Tetragonal MgTiO3 from first principles

This crystal was derived from PbTiO3 (I4/m) by replacing Pb by Ba, then replacing Ba by Mg.

The geometry is from r2SCAN (VASP, 520 eV cutoff) under symmetry constraints. Single-point runs followed with the hybrid HSE06 (VASP). Values from PBEsol (VASP) follow a separate relaxation.

Computing times, on virtual CPUs of a shared Intel Xeon server
Method | k-points | One run
r2SCAN (VASP) | 6×6×6 | not given
r2SCAN (GPAW) | 6×6×6 | 2.3 h on 8 CPUs
PBEsol (VASP) | 6×6×6 | not given
MS0 (VASP) | 6×6×6 | not given
TPSS (VASP) | 6×6×6 | not given
HSE06 (VASP) | 3×3×3 | not given
One run is the wall time to compute the 20-atom cell from scratch, at fixed geometry with those k-points, plus any analysis of its bands, orbitals and charges, which differs between methods.

An atom moved by 0.8 Å as the cell relaxed, so its bonds may not be those that it was built with. The cell's proportions changed by 24% as it relaxed.

{"space_group": "I4/m (No. 87)", "abc_angstrom": [12.965, 12.965, 3.201], "angles": [90, 90, 90], "sites": [["O", "8h", 0.395, 0.0574, 0], ["O", "8h", 0.2464, 0.3424, 0], ["O", "8h", 0.4377, 0.2702, 0], ["Ti", "8h", 0.1722, 0.4653, 0], ["Mg", "8h", 0.1617, 0.2083, 0]]}

At 0 K, the machine-learned potential SevenNet-0 finds no imaginary vibration in a supercell of 80 atoms.

Property | r2SCAN | HSE06 | PBEsol
Band gap (eV) | 4.45 | 5.70 | 3.98
Formation energy (eV/atom) | −3.130 | n/a | −2.932
Volume per atom (Å³) | 13.45 | n/a | 13.40
Harmonic-mean hole mass (m_e) | 3.49 | n/a | 3.41

In r2SCAN the gap is nearly direct; the valence edge is mainly O p; the conduction edge is mainly Ti d. The force field rigid-ion Morse disagrees on the volume per atom, giving 14.77 Å³.

A sample of this composition has been made, with a cell that fits R-3 (Sánchez-Zambrano et al., 2022).